Hf3V2Ru2In4 (Pbam)

The starting structure is that of Hf5Rh2In4 (Pbam), with the Hf on one of its sites replaced by V, and Rh replaced by Ru.

Method
VASP relaxed the atoms and the lattice in PBE, with PBE PAW potentials (V_pv, Ru_pv, In_d, Hf_pv), a 520 eV cutoff, Gaussian smearing of 0.1 eV and 4×2×8 k-points along the computed cell's own vectors. The spins are collinear and spin–orbit coupling is left out, so no moment has an orbital part. An atom's moment is the part within a sphere round it, so the atoms' moments needn't add up to the cell's. In a test, a search of spin orders like the one below ended with antiparallel spins for three in four known antiferromagnets, and with parallel ones for seven in eight ferromagnets.

Computing times, on virtual CPUs of a shared Intel Xeon server
Method | k-points | Work | Runs | Total CPU time
PBE (VASP) | 4×2×8 | 1 cell of 22 atoms, relaxed | 4 | 22 h
A total includes any relaxation, mostly from another method's geometry, and further runs for band edges, spin states, other properties or references, whose cells and meshes can differ.

The PBE formation energy is against the pure elements, each relaxed by the same method, and has no fitted corrections. In a test on known compounds, such values lay typically 0.05 eV per atom from measured enthalpies, and over 0.18 in one case of ten. It doesn't show whether the crystal is stable against other compounds.

Structure
The crystal is orthorhombic, Pbam (No. 55), with a = 7.484 Å, b = 17.222 Å, c = 3.213 Å. These and the sites are of the conventional cell, and the computed one has 22 atoms.

Element | Site | Position | Spin moment in PBE (μB)
V | 4g | 0.1569, 0.4178, 0 | 0.00
Ru | 4h | 0.0666, 0.3132, 1/2 | 0.00
In | 4h | 0.3279, 0.0581, 1/2 | 0.00
In | 4h | 0.4451, 0.3505, 1/2 | 0.00
Hf | 4g | 0.2702, 0.2177, 0 | 0.00
Hf | 2a | 0, 0, 0 | 0.00

Results
Property | Method and value
Net spin moment of the 22-atom cell | PBE gives 0.01 μB
Formation energy | PBE gives −0.197 eV/atom
Volume | PBE gives 18.83 Å³ per atom

In PBE the state given has no atom with a moment of 0.1 μB or more, and no gap or one of under 0.1 eV. Its spins started with sizes of 2.5 μB on V. The crystal was first relaxed from a start with parallel spins, and two other patterns of signs were then tried at that geometry. The first state is the one given. The nearest other had antiparallel spins that cancel, and lay within 1 meV per atom of V of it, above or below. So small a difference leaves the true order open. The relaxation kept the symmetry of the atoms and their starting spins. Any distortions of under 0.02 Å were then averaged out.